Relaxed structures from a DFT study of In on Si's site in HfSiO4 (I41/amd)

They can include metastable forms and reference structures, such as a clean host or a free molecule. Learned potentials proposed many of the starting structures, and made any amorphous part.

A periodic cell (Hf16InO64Si15, charge +3), relaxed in HSE06:
96
Lattice="6.5812 -6.5812 5.9708 6.5812 6.5812 5.9708 -6.5812 -6.5812 5.9708" pbc="T T T"
O -1.204 -1.589 2.605
O 1.188 -1.585 2.611
Si -0.011 -1.615 3.716
Hf 3.408 1.531 3.882
O 3.261 -2.918 4.135
O 3.316 -0.508 4.164
O -0.013 -2.854 4.768
O -0.04 -0.436 4.814
Hf 0.018 -4.925 5.216
Si 3.25 -1.72 5.222
O 4.454 -5.076 5.539
O -2.145 -4.985 5.561
O 2.058 -4.96 5.618
O 2.159 1.608 5.731
O 4.593 1.598 5.685
O -4.736 -4.953 6.043
O 2.052 -1.683 6.308
O 4.47 -1.677 6.289
Hf 6.461 -1.447 6.649
Si -3.23 -5.052 6.725
Si 3.277 -4.985 6.686
Hf -0.005 -1.639 6.698
Hf 6.577 4.792 6.74
Si 3.378 1.619 6.763
O -0.022 -6.147 7.11
O 6.042 -4.038 7.08
O -0.04 -3.717 7.108
O 6.652 0.462 7.117
O 6.612 2.839 7.109
O 3.279 -3.752 7.745
O -3.166 -6.201 7.835
O 3.239 -6.177 7.791
O -3.214 -3.753 7.769
O 3.365 0.403 7.825
O 3.381 2.845 7.813
O 5.696 -5.211 7.905
In 7.853 -3.868 7.971
Hf -3.278 -8.273 8.201
Hf 3.268 -8.236 8.208
Si 0.003 -4.932 8.179
Hf 3.248 -1.686 8.214
Si 6.617 1.655 8.211
O -1.211 -8.279 8.62
O 1.208 -8.252 8.634
O 7.741 -1.826 8.58
O 5.356 -1.586 8.583
O -1.184 -1.572 8.668
O 1.21 -1.594 8.656
O 5.359 -4.831 9.173
O -1.168 -4.918 9.298
O 1.216 -4.921 9.257
O 5.402 1.642 9.264
O 7.817 1.645 9.269
O 7.957 -5.096 9.477
Hf 3.36 1.623 9.631
Si -0.007 -8.238 9.693
Hf 3.25 -4.96 9.671
Si 6.515 -1.647 9.709
Hf 9.854 1.618 9.657
Si 0.027 -1.587 9.754
O 3.257 -9.495 10.144
O 3.256 -7.054 10.13
O 3.285 -2.858 10.087
O 9.884 -2.891 10.095
O 9.82 -0.472 10.075
O 3.235 -0.416 10.151
O 6.554 -2.879 10.74
O 6.609 -0.427 10.744
O -0.025 -9.414 10.84
O -0.019 -6.996 10.754
O 0.015 -2.839 10.782
O 0.01 -0.411 10.919
Hf -0.104 -11.488 11.006
Hf 0.067 -4.905 11.135
Si 3.249 -8.272 11.208
Hf 6.696 -4.964 11.167
Si 3.277 -1.66 11.191
Si 9.865 -1.681 11.182
O 4.556 -4.947 11.511
O 2.114 -4.939 11.58
O 11.094 -1.643 12.25
O 2.021 -8.337 12.302
O 4.476 -8.235 12.286
O 2.068 -1.658 12.282
O 4.506 -1.665 12.251
O 8.66 -1.68 12.268
Si 3.365 -4.938 12.622
Hf 6.58 -1.656 12.68
O 6.635 -6.158 13.083
O 6.651 -3.724 13.066
O 3.313 -6.157 13.71
O 3.331 -3.748 13.722
Si 6.644 -4.933 14.126
Hf 3.413 -8.157 14.192
O 5.395 -4.936 15.18
O 7.815 -4.928 15.278

A periodic cell (Hf16InO64Si15, charge +3), relaxed in DD-RSH-CAM:
96
Lattice="6.5812 -6.5812 5.9708 6.5812 6.5812 5.9708 -6.5812 -6.5812 5.9708" pbc="T T T"
O -1.195 -1.605 2.603
O 1.182 -1.6 2.609
Si -0.009 -1.62 3.711
Hf 3.41 1.529 3.893
O 3.262 -2.908 4.137
O 3.317 -0.514 4.166
O -0.008 -2.848 4.765
O -0.036 -0.442 4.804
Hf 0.02 -4.93 5.219
Si 3.252 -1.716 5.221
O 4.45 -5.063 5.544
O -2.166 -4.985 5.569
O 2.064 -4.963 5.62
O 2.17 1.608 5.74
O 4.589 1.598 5.691
O -4.745 -4.943 6.071
O 2.061 -1.68 6.304
O 4.464 -1.673 6.286
Hf 6.457 -1.45 6.644
Si -3.239 -5.047 6.734
Si 3.278 -4.982 6.685
Hf -0.001 -1.64 6.692
Hf 6.578 4.771 6.732
Si 3.381 1.62 6.766
O -0.022 -6.14 7.11
O 6.054 -4.035 7.091
O -0.037 -3.726 7.11
O 6.645 0.46 7.119
O 6.614 2.821 7.109
O 3.272 -3.757 7.741
O -3.176 -6.191 7.836
O 3.252 -6.166 7.789
O -3.237 -3.76 7.778
O 3.371 0.413 7.827
O 3.383 2.835 7.816
O 5.69 -5.172 7.918
In 7.849 -3.872 7.979
Hf -3.275 -8.271 8.197
Hf 3.27 -8.233 8.208
Si 0.002 -4.934 8.179
Hf 3.249 -1.687 8.216
Si 6.618 1.646 8.211
O -1.203 -8.274 8.618
O 1.201 -8.247 8.631
O 7.728 -1.849 8.577
O 5.36 -1.586 8.585
O -1.177 -1.58 8.664
O 1.205 -1.598 8.654
O 5.353 -4.782 9.164
O -1.161 -4.923 9.296
O 1.211 -4.926 9.254
O 5.413 1.642 9.265
O 7.811 1.64 9.267
O 7.969 -5.065 9.5
Hf 3.364 1.624 9.629
Si -0.006 -8.238 9.687
Hf 3.251 -4.956 9.671
Si 6.514 -1.653 9.704
Si 0.027 -1.594 9.746
Hf 9.851 1.622 9.661
O 3.26 -9.488 10.144
O 3.256 -7.064 10.13
O 9.887 -2.882 10.099
O 3.278 -2.848 10.089
O 9.83 -0.478 10.076
O 3.238 -0.422 10.151
O 6.556 -2.869 10.744
O 6.605 -0.437 10.735
O -0.029 -9.41 10.828
O -0.02 -7.007 10.75
O 0.019 -2.838 10.775
O 0.006 -0.42 10.903
Hf -0.107 -11.485 11.003
Hf 0.068 -4.911 11.129
Si 3.25 -8.274 11.207
Hf 6.698 -4.961 11.17
Si 3.277 -1.657 11.19
Si 9.866 -1.679 11.181
O 4.544 -4.947 11.516
O 2.119 -4.941 11.582
O 4.497 -1.662 12.248
O 11.088 -1.652 12.245
O 2.03 -8.333 12.299
O 4.469 -8.238 12.284
O 2.075 -1.664 12.277
O 8.67 -1.674 12.266
Si 3.361 -4.939 12.625
Hf 6.581 -1.658 12.676
O 6.633 -6.152 13.083
O 6.65 -3.732 13.07
O 3.317 -6.15 13.712
O 3.329 -3.755 13.722
Si 6.643 -4.935 14.124
Hf 3.416 -8.154 14.191
O 5.404 -4.937 15.18
O 7.805 -4.932 15.275
